Relaxed structures: Sc2In2AlN5

Hydrostatic pressure was applied to Sc2In2AlN5. The atoms and the lattice relaxed at each pressure.

Sc2In2AlN5 (R-3m), relaxed in PBEsol (VASP):
{"group": "R-3m", "cell": {"a": 3.172, "c": 38.457}, "sites": [["Al", "3a", 0, 0, 0], ["In", "6c", 0, 0, 0.2024], ["N", "3b", 0, 0, 0.5], ["N", "6c", 0, 0, 0.0951], ["N", "6c", 0, 0, 0.3042], ["Sc", "6c", 0, 0, 0.3959]]}

Sc2In2AlN5 (R-3m), relaxed in SOGGA (VASP):
{"group": "R-3m", "cell": {"a": 3.166, "c": 38.369}, "sites": [["Al", "3a", 0, 0, 0], ["In", "6c", 0, 0, 0.2024], ["N", "3b", 0, 0, 0.5], ["N", "6c", 0, 0, 0.0951], ["N", "6c", 0, 0, 0.3042], ["Sc", "6c", 0, 0, 0.396]]}

Sc2In2AlN5 (R-3m), relaxed in optB88-vdW (SIESTA):
{"group": "R-3m", "cell": {"a": 3.216, "c": 39.002}, "sites": [["Al", "3a", 0, 0, 0], ["In", "6c", 0, 0, 0.2027], ["N", "3b", 0, 0, 0.5], ["N", "6c", 0, 0, 0.0944], ["N", "6c", 0, 0, 0.3041], ["Sc", "6c", 0, 0, 0.3957]]}

Sc2In2AlN5 (R-3m), at 1.5 GPa, relaxed in r2SCAN (VASP):
{"group": "R-3m", "cell": {"a": 3.175, "c": 38.578}, "sites": [["Al", "3a", 0, 0, 0], ["In", "6c", 0, 0, 0.2022], ["N", "3b", 0, 0, 0.5], ["N", "6c", 0, 0, 0.0954], ["N", "6c", 0, 0, 0.3044], ["Sc", "6c", 0, 0, 0.396]]}

Sc2In2AlN5 (R-3m), at 1.5 GPa, relaxed in PBEsol (VASP):
{"group": "R-3m", "cell": {"a": 3.165, "c": 38.364}, "sites": [["Al", "3a", 0, 0, 0], ["In", "6c", 0, 0, 0.2024], ["N", "3b", 0, 0, 0.5], ["N", "6c", 0, 0, 0.0951], ["N", "6c", 0, 0, 0.3042], ["Sc", "6c", 0, 0, 0.3959]]}

Sc2In2AlN5 (R-3m), at 1.5 GPa, relaxed in SOGGA (VASP):
{"group": "R-3m", "cell": {"a": 3.159, "c": 38.276}, "sites": [["Al", "3a", 0, 0, 0], ["In", "6c", 0, 0, 0.2024], ["N", "3b", 0, 0, 0.5], ["N", "6c", 0, 0, 0.0951], ["N", "6c", 0, 0, 0.3042], ["Sc", "6c", 0, 0, 0.3959]]}

Sc2In2AlN5 (R-3m), at 1.5 GPa, relaxed in optB88-vdW (SIESTA):
{"group": "R-3m", "cell": {"a": 3.208, "c": 38.899}, "sites": [["Al", "3a", 0, 0, 0], ["In", "6c", 0, 0, 0.2027], ["N", "3b", 0, 0, 0.5], ["N", "6c", 0, 0, 0.0944], ["N", "6c", 0, 0, 0.3041], ["Sc", "6c", 0, 0, 0.3957]]}

Sc2In2AlN5 (R-3m), at 3 GPa, relaxed in r2SCAN (VASP):
{"group": "R-3m", "cell": {"a": 3.168, "c": 38.49}, "sites": [["Al", "3a", 0, 0, 0], ["In", "6c", 0, 0, 0.2022], ["N", "3b", 0, 0, 0.5], ["N", "6c", 0, 0, 0.0954], ["N", "6c", 0, 0, 0.3044], ["Sc", "6c", 0, 0, 0.396]]}

Sc2In2AlN5 (R-3m), at 3 GPa, relaxed in PBEsol (VASP):
{"group": "R-3m", "cell": {"a": 3.158, "c": 38.272}, "sites": [["Al", "3a", 0, 0, 0], ["In", "6c", 0, 0, 0.2024], ["N", "3b", 0, 0, 0.5], ["N", "6c", 0, 0, 0.0951], ["N", "6c", 0, 0, 0.3042], ["Sc", "6c", 0, 0, 0.3959]]}

Sc2In2AlN5 (R-3m), at 3 GPa, relaxed in SOGGA (VASP):
{"group": "R-3m", "cell": {"a": 3.152, "c": 38.186}, "sites": [["Al", "3a", 0, 0, 0], ["In", "6c", 0, 0, 0.2024], ["N", "3b", 0, 0, 0.5], ["N", "6c", 0, 0, 0.0951], ["N", "6c", 0, 0, 0.3042], ["Sc", "6c", 0, 0, 0.3959]]}

Sc2In2AlN5 (R-3m), at 3 GPa, relaxed in optB88-vdW (SIESTA):
{"group": "R-3m", "cell": {"a": 3.199, "c": 38.798}, "sites": [["Al", "3a", 0, 0, 0], ["In", "6c", 0, 0, 0.2027], ["N", "3b", 0, 0, 0.5], ["N", "6c", 0, 0, 0.0943], ["N", "6c", 0, 0, 0.3042], ["Sc", "6c", 0, 0, 0.3957]]}

Sc2In2AlN5 (R-3m), at 4.5 GPa, relaxed in r2SCAN (VASP):
{"group": "R-3m", "cell": {"a": 3.161, "c": 38.404}, "sites": [["Al", "3a", 0, 0, 0], ["In", "6c", 0, 0, 0.2022], ["N", "3b", 0, 0, 0.5], ["N", "6c", 0, 0, 0.0954], ["N", "6c", 0, 0, 0.3044], ["Sc", "6c", 0, 0, 0.3959]]}

Sc2In2AlN5 (R-3m), at 4.5 GPa, relaxed in PBEsol (VASP):
{"group": "R-3m", "cell": {"a": 3.151, "c": 38.184}, "sites": [["Al", "3a", 0, 0, 0], ["In", "6c", 0, 0, 0.2024], ["N", "3b", 0, 0, 0.5], ["N", "6c", 0, 0, 0.0951], ["N", "6c", 0, 0, 0.3043], ["Sc", "6c", 0, 0, 0.3959]]}

Sc2In2AlN5 (R-3m), at 4.5 GPa, relaxed in SOGGA (VASP):
{"group": "R-3m", "cell": {"a": 3.145, "c": 38.099}, "sites": [["Al", "3a", 0, 0, 0], ["In", "6c", 0, 0, 0.2024], ["N", "3b", 0, 0, 0.5], ["N", "6c", 0, 0, 0.0951], ["N", "6c", 0, 0, 0.3043], ["Sc", "6c", 0, 0, 0.3959]]}

Sc2In2AlN5 (R-3m), at 4.5 GPa, relaxed in optB88-vdW (SIESTA):
{"group": "R-3m", "cell": {"a": 3.191, "c": 38.7}, "sites": [["Al", "3a", 0, 0, 0], ["In", "6c", 0, 0, 0.2027], ["N", "3b", 0, 0, 0.5], ["N", "6c", 0, 0, 0.0943], ["N", "6c", 0, 0, 0.3042], ["Sc", "6c", 0, 0, 0.3957]]}
